Relaxed structures: Hf2SSe3

Sheets with different numbers of (100) layers were taken from layered Hf2SSe3, stacked as in the bulk. Indices refer to the conventional cell of the ordered crystal (C2/m). On the hexagonal axes of the simpler crystal in which S and Se aren't told apart, (100) is of the type {0001}. Each sheet stands free in vacuum, and its atoms and in-plane lattice relaxed.

A sheet of Hf2SSe3 (C2/m), 1 layer, relaxed in PBE+D3(BJ):
12
Lattice="3.7116 0 0 0 12.808 0 0 0 16.2271" pbc="T T F"
Se 0 5.295 6.54
Se 1.856 8.52 6.477
Se 0 11.793 6.479
S 1.856 2.151 6.755
Hf 1.856 0 8.114
Hf 1.856 6.404 8.114
Hf 0 9.634 8.069
Hf 0 3.174 8.158
S 1.856 10.657 9.472
Se 0 1.015 9.748
Se 1.856 4.288 9.75
Se 0 7.513 9.688

A sheet of Hf2SSe3 (C2/m), 2 layers, relaxed in PBE+D3(BJ):
24
Lattice="3.7047 0 0 0 12.7864 0 0 0 22.2724" pbc="T T F"
Se 0 5.288 6.496
Se 1.852 8.53 6.487
Se 0 11.759 6.493
S 1.852 2.122 6.723
Hf 0 3.165 8.11
Hf 1.852 6.39 8.079
Hf 0 9.618 8.102
Hf 1.852 12.782 8.125
S 1.852 10.645 9.51
Se 0 1.031 9.736
Se 1.852 4.273 9.701
Se 0 7.471 9.671
Se 1.852 8.595 12.536
Se 1.852 2.154 12.602
Se 0 5.353 12.572
S 0 11.767 12.763
Hf 0 9.63 14.148
Hf 1.852 0.008 14.171
Hf 0 3.235 14.194
Hf 1.852 6.46 14.162
S 0 7.504 15.549
Se 0 1.096 15.785
Se 1.852 4.338 15.776
Se 1.852 10.653 15.779

A sheet of Hf2SSe3 (C2/m), 3 layers, relaxed in PBE+D3(BJ):
36
Lattice="3.7025 0 0 0 12.7792 0 0 0 28.3177" pbc="T T F"
Se 0 5.29 6.501
Se 1.851 8.529 6.494
Se 0 11.753 6.495
S 1.851 2.125 6.725
Hf 0 3.167 8.113
Hf 1.851 6.391 8.086
Hf 0 9.616 8.109
Hf 1.851 12.777 8.125
S 1.851 10.644 9.517
Se 0 1.032 9.737
Se 1.851 4.273 9.706
Se 0 7.471 9.679
Se 1.851 8.583 12.546
Se 1.851 2.149 12.568
Se 0 5.369 12.573
S 0 11.74 12.744
Hf 1.851 0.003 14.138
Hf 0 3.231 14.159
Hf 1.851 6.458 14.179
Hf 0 9.62 14.159
S 0 7.501 15.574
Se 0 1.092 15.744
Se 1.851 4.312 15.75
Se 1.851 10.658 15.771
Se 1.851 2.189 18.611
Se 0 5.429 18.581
Se 0 11.77 18.638
S 1.851 8.597 18.801
Hf 1.851 0.071 20.232
Hf 0 3.294 20.205
Hf 1.851 6.464 20.192
Hf 0 9.625 20.208
S 1.851 4.337 21.593
Se 0 1.171 21.817
Se 0 7.488 21.823
Se 1.851 10.712 21.824
